Relaxed structures: TaMoGeSi3

Biaxial strain was applied to TaMoGeSi3 in the (001) plane. Positive strain is tensile. Indices refer to the conventional cell of the ordered crystal (Amm2). The atoms and the rest of the lattice relaxed, so that the only stress is the imposed one.

TaMoGeSi3 (Amm2), -1.5% biaxial strain in the (001) plane, relaxed in PBEsol (VASP):
{"group": "Amm2", "cell": {"a": 4.534, "b": 4.537, "c": 8.109}, "sites": [["Ge", "2a", 0, 0, 0.6676], ["Mo", "2a", 0, 0, 0], ["Si", "2a", 0, 0, 0.3334], ["Si", "2b", 0.5, 0, 0.1661], ["Si", "2b", 0.5, 0, 0.8356], ["Ta", "2b", 0.5, 0, 0.4974]]}

TaMoGeSi3 (Amm2), -0.75% biaxial strain in the (001) plane, relaxed in PBEsol (VASP):
{"group": "Amm2", "cell": {"a": 4.568, "b": 4.572, "c": 8.08}, "sites": [["Ge", "2a", 0, 0, 0.6673], ["Mo", "2a", 0, 0, 0], ["Si", "2a", 0, 0, 0.3335], ["Si", "2b", 0.5, 0, 0.1656], ["Si", "2b", 0.5, 0, 0.836], ["Ta", "2b", 0.5, 0, 0.4975]]}

TaMoGeSi3 (Amm2), +0.75% biaxial strain in the (001) plane, relaxed in PBEsol (VASP):
{"group": "Amm2", "cell": {"a": 4.637, "b": 4.641, "c": 8.028}, "sites": [["Ge", "2a", 0, 0, 0.6668], ["Mo", "2a", 0, 0, 0.0002], ["Si", "2a", 0, 0, 0.3338], ["Si", "2b", 0.5, 0, 0.1647], ["Si", "2b", 0.5, 0, 0.8369], ["Ta", "2b", 0.5, 0, 0.4977]]}

TaMoGeSi3 (Amm2), +1.5% biaxial strain in the (001) plane, relaxed in PBEsol (VASP):
{"group": "Amm2", "cell": {"a": 4.672, "b": 4.675, "c": 8.005}, "sites": [["Ge", "2a", 0, 0, 0.6665], ["Mo", "2a", 0, 0, 0.0003], ["Si", "2a", 0, 0, 0.3339], ["Si", "2b", 0.5, 0, 0.1643], ["Si", "2b", 0.5, 0, 0.8373], ["Ta", "2b", 0.5, 0, 0.4978]]}

TaMoGeSi3 (Amm2), +1.5% biaxial strain in the (001) plane, other dimensions held, relaxed in PBEsol (VASP):
{"group": "Amm2", "cell": {"a": 4.672, "b": 4.675, "c": 8.053}, "sites": [["Ge", "2a", 0, 0, 0.6665], ["Mo", "2a", 0, 0, 0.0002], ["Si", "2a", 0, 0, 0.3341], ["Si", "2b", 0.5, 0, 0.1643], ["Si", "2b", 0.5, 0, 0.8373], ["Ta", "2b", 0.5, 0, 0.4976]]}
